Relaxed structures: AgInO2

A uniaxial stress strained AgInO2 along [11-20]. Positive strain is tensile. The atoms and the rest of the lattice relaxed, so that the only stress is the imposed one.

AgInO2 (R-3m), relaxed in BLYP (VASP):
{"group": "R-3m", "cell": {"a": 3.39, "c": 19.291}, "sites": [["Ag", "3a", 0, 0, 0], ["In", "3b", 0, 0, 0.5], ["O", "6c", 0, 0, 0.1103]]}

AgInO2 (R-3m), relaxed in mBEEF (VASP):
{"group": "R-3m", "cell": {"a": 3.316, "c": 18.917}, "sites": [["Ag", "3a", 0, 0, 0], ["In", "3b", 0, 0, 0.5], ["O", "6c", 0, 0, 0.1102]]}

AgInO2 (R-3m), relaxed in rSCAN (VASP):
{"group": "R-3m", "cell": {"a": 3.287, "c": 18.927}, "sites": [["Ag", "3a", 0, 0, 0], ["In", "3b", 0, 0, 0.5], ["O", "6c", 0, 0, 0.1099]]}

AgInO2 (R-3m), -1% uniaxial strain along [11-20], relaxed in HSE06 (our DFT code):
{"group": "C2/m", "cell": {"a": 5.726, "b": 3.263, "c": 6.59, "beta": 106.82}, "sites": [["Ag", "2a", 0, 0, 0], ["In", "2d", 0, 0.5, 0.5], ["O", "4i", 0.1107, 0, 0.3303]]}

AgInO2 (R-3m), -1% uniaxial strain along [11-20], relaxed in PBEsol (our DFT code):
{"group": "C2/m", "cell": {"a": 5.705, "b": 3.25, "c": 6.564, "beta": 106.79}, "sites": [["Ag", "2a", 0, 0, 0], ["In", "2d", 0, 0.5, 0.5], ["O", "4i", 0.1104, 0, 0.3281]]}

AgInO2 (R-3m), -1% uniaxial strain along [11-20], relaxed in mBEEF (VASP):
{"group": "C2/m", "cell": {"a": 5.76, "b": 3.281, "c": 6.607, "beta": 106.92}, "sites": [["Ag", "2a", 0, 0, 0], ["In", "2d", 0, 0.5, 0.5], ["O", "4i", 0.1104, 0, 0.3298]]}

AgInO2 (R-3m), -1% uniaxial strain along [11-20], relaxed in rSCAN (VASP):
{"group": "C2/m", "cell": {"a": 5.712, "b": 3.254, "c": 6.601, "beta": 106.74}, "sites": [["Ag", "2a", 0, 0, 0], ["In", "2d", 0, 0.5, 0.5], ["O", "4i", 0.1105, 0, 0.3291]]}

AgInO2 (R-3m), -1% uniaxial strain along [11-20], relaxed in WC (SIESTA):
{"group": "C2/m", "cell": {"a": 5.738, "b": 3.269, "c": 6.609, "beta": 106.59}, "sites": [["Ag", "2a", 0, 0, 0], ["In", "2d", 0, 0.5, 0.5], ["O", "4i", 0.1111, 0, 0.3282]]}

AgInO2 (R-3m), -2% uniaxial strain along [11-20], relaxed in HSE06 (our DFT code):
{"group": "C2/m", "cell": {"a": 5.745, "b": 3.23, "c": 6.602, "beta": 106.83}, "sites": [["Ag", "2a", 0, 0, 0], ["In", "2d", 0, 0.5, 0.5], ["O", "4i", 0.1112, 0, 0.3297]]}

AgInO2 (R-3m), -2% uniaxial strain along [11-20], relaxed in PBEsol (our DFT code):
{"group": "C2/m", "cell": {"a": 5.723, "b": 3.217, "c": 6.576, "beta": 106.77}, "sites": [["Ag", "2a", 0, 0, 0], ["In", "2d", 0, 0.5, 0.5], ["O", "4i", 0.1112, 0, 0.3275]]}

AgInO2 (R-3m), -2% uniaxial strain along [11-20], relaxed in r2SCAN (our DFT code):
{"group": "C2/m", "cell": {"a": 5.726, "b": 3.219, "c": 6.619, "beta": 106.7}, "sites": [["Ag", "2a", 0, 0, 0], ["In", "2d", 0, 0.5, 0.5], ["O", "4i", 0.1114, 0, 0.3288]]}

AgInO2 (R-3m), -2% uniaxial strain along [11-20], relaxed in mBEEF (VASP):
{"group": "C2/m", "cell": {"a": 5.781, "b": 3.248, "c": 6.619, "beta": 106.97}, "sites": [["Ag", "2a", 0, 0, 0], ["In", "2d", 0, 0.5, 0.5], ["O", "4i", 0.111, 0, 0.3294]]}

AgInO2 (R-3m), -2% uniaxial strain along [11-20], relaxed in rSCAN (VASP):
{"group": "C2/m", "cell": {"a": 5.73, "b": 3.221, "c": 6.613, "beta": 106.75}, "sites": [["Ag", "2a", 0, 0, 0], ["In", "2d", 0, 0.5, 0.5], ["O", "4i", 0.1112, 0, 0.3286]]}

AgInO2 (R-3m), -2% uniaxial strain along [11-20], relaxed in WC (SIESTA):
{"group": "C2/m", "cell": {"a": 5.757, "b": 3.236, "c": 6.611, "beta": 106.24}, "sites": [["Ag", "2a", 0, 0, 0], ["In", "2d", 0, 0.5, 0.5], ["O", "4i", 0.1133, 0, 0.3275]]}

AgInO2 (R-3m), -3% uniaxial strain along [11-20], relaxed in HSE06 (our DFT code):
{"group": "C2/m", "cell": {"a": 5.763, "b": 3.197, "c": 6.614, "beta": 106.85}, "sites": [["Ag", "2a", 0, 0, 0], ["In", "2d", 0, 0.5, 0.5], ["O", "4i", 0.1118, 0, 0.3292]]}

AgInO2 (R-3m), -3% uniaxial strain along [11-20], relaxed in PBEsol (our DFT code):
{"group": "C2/m", "cell": {"a": 5.741, "b": 3.184, "c": 6.588, "beta": 106.75}, "sites": [["Ag", "2a", 0, 0, 0], ["In", "2d", 0, 0.5, 0.5], ["O", "4i", 0.1122, 0, 0.3269]]}

AgInO2 (R-3m), -3% uniaxial strain along [11-20], relaxed in r2SCAN (our DFT code):
{"group": "C2/m", "cell": {"a": 5.744, "b": 3.186, "c": 6.632, "beta": 106.69}, "sites": [["Ag", "2a", 0, 0, 0], ["In", "2d", 0, 0.5, 0.5], ["O", "4i", 0.1122, 0, 0.3282]]}

AgInO2 (R-3m), -3% uniaxial strain along [11-20], relaxed in BLYP (VASP):
{"group": "C2/m", "cell": {"a": 5.93, "b": 3.288, "c": 6.756, "beta": 106.91}, "sites": [["Ag", "2a", 0, 0, 0], ["In", "2d", 0, 0.5, 0.5], ["O", "4i", 0.1114, 0, 0.3295]]}

AgInO2 (R-3m), -3% uniaxial strain along [11-20], relaxed in mBEEF (VASP):
{"group": "C2/m", "cell": {"a": 5.797, "b": 3.215, "c": 6.631, "beta": 106.9}, "sites": [["Ag", "2a", 0, 0, 0], ["In", "2d", 0, 0.5, 0.5], ["O", "4i", 0.1118, 0, 0.3288]]}

AgInO2 (R-3m), -3% uniaxial strain along [11-20], relaxed in rSCAN (VASP):
{"group": "C2/m", "cell": {"a": 5.749, "b": 3.188, "c": 6.625, "beta": 106.76}, "sites": [["Ag", "2a", 0, 0, 0], ["In", "2d", 0, 0.5, 0.5], ["O", "4i", 0.112, 0, 0.328]]}

AgInO2 (R-3m), -3% uniaxial strain along [11-20], relaxed in WC (SIESTA):
{"group": "C2/m", "cell": {"a": 5.776, "b": 3.203, "c": 6.599, "beta": 105.58}, "sites": [["Ag", "2a", 0, 0, 0], ["In", "2d", 0, 0.5, 0.5], ["O", "4i", 0.1166, 0, 0.3269]]}

AgInO2 (R-3m), -3% uniaxial strain along [11-20], other dimensions held, relaxed in HSE06 (our DFT code):
{"group": "C2/m", "cell": {"a": 5.708, "b": 3.197, "c": 6.578, "beta": 106.81}, "sites": [["Ag", "2a", 0, 0, 0], ["In", "2d", 0, 0.5, 0.5], ["O", "4i", 0.1114, 0, 0.3288]]}

AgInO2 (R-3m), -3% uniaxial strain along [11-20], other dimensions held, relaxed in PBEsol (our DFT code):
{"group": "C2/m", "cell": {"a": 5.686, "b": 3.184, "c": 6.552, "beta": 106.82}, "sites": [["Ag", "2a", 0, 0, 0], ["In", "2d", 0, 0.5, 0.5], ["O", "4i", 0.1112, 0, 0.3267]]}

AgInO2 (R-3m), -3% uniaxial strain along [11-20], other dimensions held, relaxed in r2SCAN (our DFT code):
{"group": "C2/m", "cell": {"a": 5.689, "b": 3.186, "c": 6.596, "beta": 106.71}, "sites": [["Ag", "2a", 0, 0, 0], ["In", "2d", 0, 0.5, 0.5], ["O", "4i", 0.1115, 0, 0.3279]]}

AgInO2 (R-3m), -3% uniaxial strain along [11-20], other dimensions held, relaxed in mBEEF (VASP):
{"group": "C2/m", "cell": {"a": 5.74, "b": 3.215, "c": 6.591, "beta": 106.88}, "sites": [["Ag", "2a", 0, 0, 0], ["In", "2d", 0, 0.5, 0.5], ["O", "4i", 0.1113, 0, 0.3284]]}

AgInO2 (R-3m), -3% uniaxial strain along [11-20], other dimensions held, relaxed in rSCAN (VASP):
{"group": "C2/m", "cell": {"a": 5.693, "b": 3.188, "c": 6.588, "beta": 106.74}, "sites": [["Ag", "2a", 0, 0, 0], ["In", "2d", 0, 0.5, 0.5], ["O", "4i", 0.1114, 0, 0.3277]]}

AgInO2 (R-3m), -3% uniaxial strain along [11-20], other dimensions held, relaxed in WC (SIESTA):
{"group": "C2/m", "cell": {"a": 5.719, "b": 3.203, "c": 6.603, "beta": 106.78}, "sites": [["Ag", "2a", 0, 0, 0], ["In", "2d", 0, 0.5, 0.5], ["O", "4i", 0.1115, 0, 0.3267]]}
